Relaxed structures from a DFT study of P on Si's site in RuSi (P213)

They can include metastable forms and reference structures, such as a clean host or a free molecule. Learned potentials proposed many of the starting structures, and made any amorphous part.

A periodic cell (PRu36Si35, charge +1), relaxed in r2SCAN:
72
Lattice="0 -4.7051 -9.4102 -9.4102 0 4.7051 -4.7051 9.4102 0" pbc="T T T"
Ru -5.263 2.927 -7.629
Si -2.771 -2.761 -7.472
Si -5.121 -4.302 -6.65
Si -5.119 0.407 -6.652
Si -5.13 5.102 -6.618
Ru -7.614 -0.553 -6.505
Ru -2.916 -0.559 -6.492
Ru -7.623 4.149 -6.494
Ru -6.481 -2.913 -5.281
Ru -1.8 -2.915 -5.261
Ru -11.191 1.783 -5.269
Ru -6.489 1.801 -5.283
Si -9.009 -1.916 -5.129
Si -4.292 -1.939 -5.119
Si -8.994 2.761 -5.117
Si -4.289 2.767 -5.115
Si -11.351 -0.413 -4.291
Si -6.623 -0.386 -4.325
Si -1.945 -0.414 -4.289
Si -11.321 4.281 -4.304
Si -6.649 4.293 -4.289
Ru -8.781 -4.085 -4.083
Ru -8.833 0.553 -4.144
Ru -4.147 0.56 -4.148
Ru -8.856 5.266 -4.134
Ru -4.137 5.278 -4.149
Ru -9.984 -1.791 -2.908
Ru -5.309 -1.805 -2.918
Ru -9.971 2.893 -2.912
Ru -5.268 2.908 -2.918
Ru -5.278 7.614 -2.899
Si -12.178 1.943 -2.765
Si -7.468 1.938 -2.774
Si -2.766 1.938 -2.766
Si -7.479 6.643 -2.764
P -7.444 -2.732 -2.741
Si -9.824 0.405 -1.939
Si -5.117 0.409 -1.944
Si -9.799 5.079 -1.921
Si -5.116 5.111 -1.937
Ru -7.618 -0.6 -1.794
Ru -2.924 -0.563 -1.795
Ru -12.313 4.137 -1.772
Ru -7.605 4.136 -1.784
Ru -2.908 4.143 -1.788
Ru -11.195 1.78 -0.562
Ru -6.498 1.769 -0.573
Ru -1.774 1.777 -0.556
Ru -11.204 6.489 -0.602
Ru -6.497 6.493 -0.561
Si -9.029 -1.922 -0.384
Si -8.996 2.758 -0.411
Si -4.297 2.764 -0.418
Si -8.997 7.472 -0.41
Si -4.292 7.473 -0.409
Si -6.646 -0.413 0.415
Si -11.346 4.292 0.423
Si -6.644 4.294 0.412
Si -6.646 8.997 0.408
Ru -8.847 0.555 0.559
Ru -4.141 0.564 0.558
Ru -8.854 5.267 0.553
Ru -4.138 5.273 0.56
Ru -9.971 2.901 1.79
Ru -5.272 2.907 1.778
Ru -9.986 7.605 1.779
Si -7.474 1.944 1.934
Si -12.185 6.65 1.945
Si -7.471 6.655 1.924
Si -9.822 0.409 2.769
Si -9.824 5.11 2.761
Ru -12.324 8.859 2.931

A periodic cell (PRu80Si79, charge +1), relaxed in r2SCAN:
160
Lattice="4.7051 9.4102 9.4102 9.4102 -4.7051 9.4102 4.7051 9.4102 -9.4102" pbc="T T T"
Ru 6.504 8.839 -6.477
Si 5.123 7.471 -5.118
Si 7.476 8.997 -4.282
Si 7.47 13.707 -4.281
Ru 5.274 5.272 -4.14
Ru 5.275 9.987 -4.143
Ru 4.145 7.632 -2.923
Ru 8.851 7.621 -2.914
Ru 8.842 12.32 -2.927
Si 6.649 6.646 -2.767
Si 6.643 11.351 -2.76
Si 4.297 5.125 -1.945
Si 9.002 5.118 -1.934
Si 9.001 9.82 -1.933
Si 8.997 14.525 -1.935
Ru 6.497 4.144 -1.787
Ru 11.204 8.843 -1.785
Ru 6.498 8.85 -1.79
Ru 2.931 1.798 -0.572
Ru 7.623 6.495 -0.563
Ru 12.344 6.49 -0.553
Ru 7.626 11.2 -0.565
Si 5.125 2.769 -0.417
Si 5.124 7.477 -0.414
Si 9.825 7.473 -0.411
Si 9.826 12.177 -0.411
Si 2.789 4.326 0.384
Si 7.475 4.296 0.413
Si 12.18 4.296 0.418
Si 7.474 9 0.415
Si 12.176 9.001 0.419
Si 7.474 13.705 0.416
Ru 0.629 0.626 0.63
Ru 5.267 5.266 0.562
Ru 9.981 5.273 0.568
Ru 5.273 9.974 0.567
Ru 9.977 9.975 0.568
Ru 9.977 14.682 0.571
Ru 4.106 2.916 1.788
Ru 8.847 2.923 1.789
Ru 4.143 7.62 1.79
Ru 8.846 7.623 1.789
Ru 13.545 7.636 1.797
Ru 8.848 12.328 1.789
Ru 8.859 17.049 1.784
Si 6.651 1.938 1.938
Si 6.645 6.646 1.937
Si 11.349 6.651 1.944
Si 6.647 11.351 1.939
Si 11.351 11.35 1.941
Si 11.356 16.053 1.944
P 1.973 1.973 1.973
Si 4.324 0.382 2.79
Si 4.297 5.126 2.765
Si 8.998 5.121 2.768
Si 13.691 5.107 2.796
Si 8.996 9.824 2.769
Si 13.7 9.83 2.77
Si 9.001 14.528 2.768
Ru 6.482 4.136 2.911
Ru 11.201 4.145 2.918
Ru 6.494 8.846 2.92
Ru 11.195 8.85 2.924
Ru 11.203 13.551 2.917
Ru 2.916 1.789 4.107
Ru 7.62 1.791 4.141
Ru 12.331 1.794 4.135
Ru 7.619 6.491 4.139
Ru 12.32 6.5 4.149
Ru 7.622 11.201 4.141
Ru 12.328 11.201 4.145
Ru 12.336 15.9 4.144
Si 5.127 2.764 4.297
Si 9.822 2.77 4.29
Si 5.117 7.47 4.292
Si 9.818 7.474 4.294
Si 14.499 7.494 4.324
Si 9.825 12.178 4.29
Si 14.528 12.178 4.295
Si 7.478 -0.411 5.124
Si 7.47 4.292 5.117
Si 12.172 4.296 5.123
Si 7.472 8.999 5.12
Si 12.17 9.002 5.127
Si 7.475 13.708 5.116
Si 12.179 13.702 5.121
Ru 5.268 0.559 5.27
Ru 9.977 0.568 5.268
Ru 5.267 5.265 5.271
Ru 9.97 5.27 5.274
Ru 5.275 9.973 5.278
Ru 9.974 9.976 5.276
Ru 14.677 9.97 5.271
Ru 14.686 14.676 5.277
Ru 8.852 -1.787 6.495
Ru 8.845 2.918 6.492
Ru 4.143 7.62 6.494
Ru 8.839 7.624 6.496
Ru 13.543 7.628 6.509
Ru 8.85 12.333 6.489
Ru 13.555 12.326 6.497
Si 6.647 1.937 6.645
Si 11.353 1.948 6.634
Si 6.64 6.647 6.646
Si 6.651 11.355 6.642
Si 11.351 11.352 6.646
Si 16.055 11.35 6.647
Si 6.652 -2.769 6.65
Si 11.341 6.647 6.651
Si 9 0.418 7.468
Si 8.995 5.116 7.474
Si 13.704 5.123 7.474
Si 8.998 9.826 7.472
Si 13.703 9.828 7.48
Ru 11.205 -0.556 7.615
Ru 6.491 4.138 7.624
Ru 11.199 4.145 7.621
Ru 11.193 8.849 7.632
Ru 15.907 8.849 7.624
Ru 6.489 8.855 7.639
Ru 15.91 13.552 7.626
Ru 7.628 1.787 8.847
Ru 12.333 1.805 8.837
Ru 7.622 6.493 8.848
Ru 17.036 11.203 8.848
Ru 12.327 6.495 8.85
Ru 12.325 11.202 8.851
Si 9.812 -1.911 8.983
Si 9.827 2.768 8.996
Si 5.122 7.472 8.999
Si 9.826 7.466 8.998
Si 14.531 7.473 9
Si 14.53 12.18 8.999
Si 7.473 4.291 9.826
Si 12.18 4.294 9.824
Si 7.501 8.985 9.812
Si 12.179 8.999 9.83
Ru 9.987 0.559 9.98
Ru 9.978 5.265 9.978
Ru 9.97 9.978 9.99
Ru 14.682 9.977 9.978
Ru 8.851 2.913 11.2
Ru 8.854 7.614 11.203
Ru 13.557 7.623 11.2
Si 11.351 1.944 11.346
Si 16.062 11.354 11.345
Si 11.358 6.637 11.35
Si 9.002 5.113 12.179
Si 13.706 5.117 12.179
Si 13.708 9.825 12.179
Ru 11.199 -0.598 12.328
Ru 11.202 4.138 12.333
Ru 11.214 8.839 12.334
Ru 15.908 8.848 12.328
Ru 12.321 1.777 13.547
Ru 12.333 6.491 13.553
Si 9.833 7.463 13.706
Si 14.533 7.471 13.702
Si 12.182 4.292 14.532
Si 13.705 5.118 16.885

A periodic cell (PRu36Si35, charge +1), relaxed in HSE06:
72
Lattice="0 -4.7051 -9.4102 -9.4102 0 4.7051 -4.7051 9.4102 0" pbc="T T T"
Ru -5.274 2.942 -7.641
Si -2.767 -2.758 -7.469
Si -5.117 -4.303 -6.653
Si -5.114 0.406 -6.655
Si -5.126 5.1 -6.621
Ru -7.626 -0.567 -6.494
Ru -2.929 -0.572 -6.48
Ru -7.636 4.135 -6.482
Ru -6.471 -2.924 -5.293
Ru -1.789 -2.926 -5.272
Ru -11.181 1.772 -5.281
Ru -6.479 1.79 -5.294
Si -9.011 -1.921 -5.125
Si -4.295 -1.944 -5.116
Si -8.996 2.756 -5.114
Si -4.292 2.762 -5.112
Si -11.354 -0.411 -4.296
Si -6.627 -0.383 -4.33
Si -1.948 -0.411 -4.294
Si -11.325 4.283 -4.309
Si -6.653 4.296 -4.294
Ru -8.769 -4.074 -4.07
Ru -8.822 0.563 -4.131
Ru -4.135 0.571 -4.135
Ru -8.844 5.277 -4.121
Ru -4.125 5.289 -4.136
Ru -9.995 -1.776 -2.92
Ru -5.32 -1.791 -2.93
Ru -9.982 2.907 -2.924
Ru -5.279 2.922 -2.93
Ru -5.289 7.628 -2.911
Si -12.174 1.946 -2.761
Si -7.465 1.942 -2.771
Si -2.762 1.942 -2.762
Si -7.476 6.646 -2.761
P -7.44 -2.729 -2.737
Si -9.82 0.404 -1.941
Si -5.113 0.407 -1.947
Si -9.795 5.077 -1.924
Si -5.112 5.109 -1.94
Ru -7.631 -0.613 -1.782
Ru -2.937 -0.577 -1.784
Ru -12.325 4.124 -1.76
Ru -7.618 4.122 -1.773
Ru -2.921 4.13 -1.777
Ru -11.185 1.769 -0.573
Ru -6.487 1.758 -0.585
Ru -1.764 1.766 -0.568
Ru -11.194 6.478 -0.614
Ru -6.486 6.483 -0.573
Si -9.032 -1.927 -0.38
Si -8.999 2.754 -0.407
Si -4.3 2.759 -0.415
Si -9 7.468 -0.407
Si -4.295 7.468 -0.406
Si -6.65 -0.41 0.41
Si -11.35 4.295 0.417
Si -6.648 4.297 0.407
Si -6.65 9 0.403
Ru -8.835 0.566 0.572
Ru -4.129 0.575 0.571
Ru -8.843 5.278 0.566
Ru -4.126 5.284 0.573
Ru -9.982 2.916 1.778
Ru -5.283 2.921 1.766
Ru -9.997 7.619 1.766
Si -7.47 1.948 1.938
Si -12.182 6.653 1.948
Si -7.468 6.658 1.928
Si -9.817 0.407 2.766
Si -9.82 5.109 2.758
Ru -12.336 8.845 2.943

A periodic cell (PRu36Si35, net moment 1 μB), relaxed in HSE06:
72
Lattice="0 -4.7051 -9.4102 -9.4102 0 4.7051 -4.7051 9.4102 0" pbc="T T T"
Ru -5.279 2.94 -7.644
Si -2.771 -2.758 -7.476
Si -5.12 -4.308 -6.657
Si -5.12 0.4 -6.658
Si -5.12 5.104 -6.623
Ru -7.631 -0.578 -6.492
Ru -2.934 -0.569 -6.484
Ru -7.635 4.131 -6.487
Ru -6.467 -2.927 -5.294
Ru -1.801 -2.928 -5.276
Ru -11.182 1.779 -5.281
Ru -6.479 1.783 -5.3
Si -4.289 -1.953 -5.122
Si -9.027 -1.933 -5.121
Si -8.994 2.749 -5.118
Si -4.295 2.756 -5.115
Si -11.361 -0.409 -4.299
Si -6.631 -0.39 -4.332
Si -1.949 -0.414 -4.298
Si -11.324 4.275 -4.312
Si -6.651 4.29 -4.297
Ru -8.748 -4.08 -4.064
Ru -8.825 0.561 -4.135
Ru -4.138 0.564 -4.134
Ru -8.846 5.264 -4.125
Ru -4.131 5.296 -4.149
Ru -10.017 -1.767 -2.915
Ru -5.31 -1.797 -2.94
Ru -9.976 2.902 -2.924
Ru -5.285 2.907 -2.939
Ru -5.293 7.622 -2.915
Si -12.173 1.94 -2.762
Si -7.463 1.932 -2.767
Si -2.772 1.948 -2.765
Si -7.478 6.639 -2.765
P -7.436 -2.728 -2.739
Si -5.113 5.104 -1.951
Si -9.816 0.398 -1.939
Si -5.12 0.406 -1.947
Si -9.8 5.069 -1.925
Ru -7.616 -0.618 -1.791
Ru -2.943 -0.588 -1.787
Ru -12.325 4.112 -1.756
Ru -7.625 4.118 -1.778
Ru -2.922 4.142 -1.772
Ru -11.186 1.761 -0.575
Ru -6.479 1.771 -0.575
Ru -1.784 1.754 -0.59
Ru -11.186 6.477 -0.62
Ru -6.49 6.476 -0.578
Si -9.036 -1.926 -0.393
Si -8.999 2.744 -0.403
Si -4.294 2.756 -0.418
Si -8.998 7.458 -0.408
Si -4.298 7.468 -0.41
Si -6.653 -0.409 0.404
Si -11.356 4.295 0.416
Si -6.646 4.287 0.402
Si -6.65 8.999 0.397
Ru -8.844 0.552 0.58
Ru -4.134 0.566 0.57
Ru -8.841 5.266 0.567
Ru -4.136 5.286 0.572
Ru -9.986 2.92 1.777
Ru -5.281 2.916 1.771
Ru -9.995 7.617 1.763
Si -7.471 1.939 1.934
Si -12.184 6.649 1.944
Si -7.47 6.654 1.924
Si -9.821 0.402 2.768
Si -9.825 5.105 2.761
Ru -12.339 8.844 2.933

A periodic cell (PRu36Si35, charge +1), relaxed in DD-RSH-CAM:
72
Lattice="0 -4.7051 -9.4102 -9.4102 0 4.7051 -4.7051 9.4102 0" pbc="T T T"
Ru -5.266 2.935 -7.634
Si -2.769 -2.76 -7.47
Si -5.12 -4.301 -6.651
Si -5.117 0.407 -6.653
Si -5.129 5.102 -6.619
Ru -7.619 -0.56 -6.502
Ru -2.922 -0.566 -6.488
Ru -7.629 4.141 -6.49
Ru -6.478 -2.918 -5.286
Ru -1.796 -2.92 -5.265
Ru -11.188 1.778 -5.273
Ru -6.485 1.796 -5.287
Si -9.011 -1.918 -5.127
Si -4.294 -1.941 -5.118
Si -8.995 2.759 -5.116
Si -4.291 2.765 -5.114
Si -11.352 -0.413 -4.294
Si -6.625 -0.385 -4.328
Si -1.946 -0.413 -4.292
Si -11.323 4.282 -4.307
Si -6.651 4.294 -4.292
Ru -8.776 -4.081 -4.077
Ru -8.828 0.557 -4.137
Ru -4.142 0.565 -4.142
Ru -8.851 5.271 -4.128
Ru -4.132 5.283 -4.143
Ru -9.987 -1.783 -2.913
Ru -5.312 -1.798 -2.923
Ru -9.974 2.9 -2.917
Ru -5.271 2.915 -2.923
Ru -5.281 7.622 -2.904
Si -12.175 1.944 -2.763
Si -7.466 1.939 -2.772
Si -2.764 1.939 -2.764
Si -7.477 6.644 -2.762
P -7.441 -2.731 -2.739
Si -9.823 0.405 -1.939
Si -5.115 0.409 -1.945
Si -9.798 5.079 -1.922
Si -5.114 5.111 -1.938
Ru -7.624 -0.607 -1.79
Ru -2.93 -0.571 -1.792
Ru -12.319 4.13 -1.768
Ru -7.611 4.128 -1.781
Ru -2.914 4.136 -1.785
Ru -11.191 1.775 -0.566
Ru -6.494 1.764 -0.578
Ru -1.771 1.772 -0.561
Ru -11.201 6.484 -0.607
Ru -6.493 6.488 -0.566
Si -9.031 -1.924 -0.382
Si -8.998 2.756 -0.409
Si -4.299 2.762 -0.416
Si -8.999 7.47 -0.408
Si -4.294 7.471 -0.408
Si -6.648 -0.412 0.412
Si -11.348 4.293 0.419
Si -6.646 4.295 0.408
Si -6.648 8.998 0.404
Ru -8.841 0.559 0.565
Ru -4.136 0.569 0.564
Ru -8.849 5.272 0.559
Ru -4.133 5.277 0.567
Ru -9.974 2.909 1.785
Ru -5.275 2.915 1.773
Ru -9.989 7.612 1.774
Si -7.471 1.945 1.936
Si -12.183 6.651 1.947
Si -7.469 6.656 1.926
Si -9.82 0.409 2.768
Si -9.823 5.11 2.76
Ru -12.33 8.852 2.935

A periodic cell (PRu36Si35, net moment 1 μB), relaxed in DD-RSH-CAM:
72
Lattice="0 -4.7051 -9.4102 -9.4102 0 4.7051 -4.7051 9.4102 0" pbc="T T T"
Ru -5.275 2.934 -7.64
Si -2.775 -2.76 -7.475
Si -5.121 -4.309 -6.656
Si -5.121 0.401 -6.658
Si -5.122 5.103 -6.621
Ru -7.623 -0.571 -6.497
Ru -2.927 -0.563 -6.489
Ru -7.628 4.138 -6.49
Ru -6.471 -2.923 -5.289
Ru -1.805 -2.922 -5.27
Ru -11.186 1.783 -5.275
Ru -6.485 1.788 -5.295
Si -4.288 -1.951 -5.124
Si -9.024 -1.928 -5.125
Si -8.994 2.752 -5.12
Si -4.295 2.759 -5.118
Si -11.359 -0.41 -4.297
Si -6.628 -0.391 -4.331
Si -1.947 -0.416 -4.296
Si -11.323 4.274 -4.311
Si -6.651 4.29 -4.295
Ru -4.135 5.292 -4.153
Ru -8.757 -4.083 -4.07
Ru -8.827 0.556 -4.14
Ru -4.142 0.561 -4.141
Ru -8.851 5.262 -4.129
Ru -10.012 -1.777 -2.914
Ru -5.307 -1.804 -2.935
Ru -9.974 2.894 -2.919
Ru -5.28 2.901 -2.935
Ru -5.289 7.615 -2.91
Si -12.175 1.939 -2.764
Si -7.465 1.932 -2.769
Si -2.774 1.945 -2.766
Si -7.481 6.639 -2.766
P -7.438 -2.729 -2.74
Si -9.818 0.399 -1.939
Si -5.122 0.405 -1.947
Si -9.8 5.069 -1.924
Si -5.114 5.104 -1.95
Ru -7.613 -0.611 -1.793
Ru -2.936 -0.581 -1.791
Ru -12.319 4.117 -1.761
Ru -7.617 4.124 -1.783
Ru -2.914 4.144 -1.778
Ru -11.19 1.766 -0.569
Ru -6.486 1.772 -0.572
Ru -1.784 1.761 -0.58
Ru -11.191 6.481 -0.614
Ru -6.495 6.481 -0.572
Si -9.036 -1.923 -0.393
Si -8.998 2.748 -0.405
Si -4.295 2.757 -0.42
Si -8.998 7.46 -0.409
Si -4.297 7.469 -0.412
Si -6.652 -0.412 0.407
Si -11.354 4.293 0.418
Si -6.645 4.286 0.403
Si -6.65 8.997 0.4
Ru -8.848 0.552 0.573
Ru -4.138 0.563 0.563
Ru -8.846 5.262 0.561
Ru -4.139 5.282 0.566
Ru -9.984 2.911 1.783
Ru -5.277 2.909 1.774
Ru -9.993 7.609 1.769
Si -7.471 1.939 1.934
Si -12.185 6.648 1.944
Si -7.473 6.654 1.922
Si -9.822 0.402 2.768
Si -9.825 5.105 2.762
Ru -12.333 8.851 2.93
